Pt3PdNi2Si6 (Pmm2)

The starting structure is that of NiSi (Pmmn), with 1/2 of the Ni replaced by Pt and 1/6 of the Ni replaced by Pd in one ordered arrangement.

How was it computed?
r2SCAN: meta-GGA DFT, gave the structure
HSE06: hybrid DFT, relaxed for itself
PBEsol: plane-wave DFT, relaxed for itself

Computing times, on virtual CPUs of a shared AMD EPYC server
Method | k-points | One run
r2SCAN | 10×3×7 | 2 min on 1 CPU
PBEsol | 10×3×7 | 79 s on 1 CPU
r2SCAN (second run) | 10×3×7 | 72 s on 1 CPU
HSE06 | 10×3×7 | 99 s on 6 CPUs
HISS | 10×3×7 | 1.7 min on 6 CPUs
One run is the wall time to compute the 12-atom cell from scratch, at fixed geometry with those k-points, plus any analysis of its bands, orbitals and charges, which differs between methods.

The properties listed below are for a state with no moment on Ni. HSE06 tends to make a metal's bands too wide and its moments too large, so a GGA is often nearer to measurement. The density of states is a broadened average over interpolated bands, and can be 20% or more from the value at the Fermi level itself.

Where are the atoms?
The crystal is orthorhombic, Pmm2 (No. 25), with a = 3.320 Å, b = 10.030 Å, c = 4.867 Å. Its sites are Si 2g (0, 0.3363, 0.150), 2h (1/2, 0.1804, 0.836), 1a (0, 0, 0.164), 1d (1/2, 1/2, 0.835); Ni 2g (0, 0.3394, 0.675); Pd 1a (0, 0, 0.673); Pt 2h (1/2, 0.1745, 0.335), 1d (1/2, 1/2, 0.338).

What does the calculation predict?
Property | Method and value
Formation energy (eV/atom) | r2SCAN gives −0.481, HSE06 gives −0.599, PBEsol gives −0.585
Volume per atom (Å³) | r2SCAN gives 13.50, HSE06 gives 13.36, PBEsol gives 13.34
Bulk modulus (GPa) | r2SCAN gives 182, PBEsol gives 190
Density of states within 0.4 eV of E_F (states/eV per atom) | r2SCAN gives 0.25, HSE06 gives 0.20, PBEsol gives 0.27
Shear modulus (GPa) | r2SCAN gives 76
Debye temperature from elasticity (K) | r2SCAN gives 384

It has no band gap in r2SCAN. It has none in HSE06 or HISS either. The machine-learned potential PET-OMat-S disagrees on the shear modulus, giving 54 GPa.

What is known of its stability?
At 0 K, PBEsol finds no imaginary vibration at the zone centre.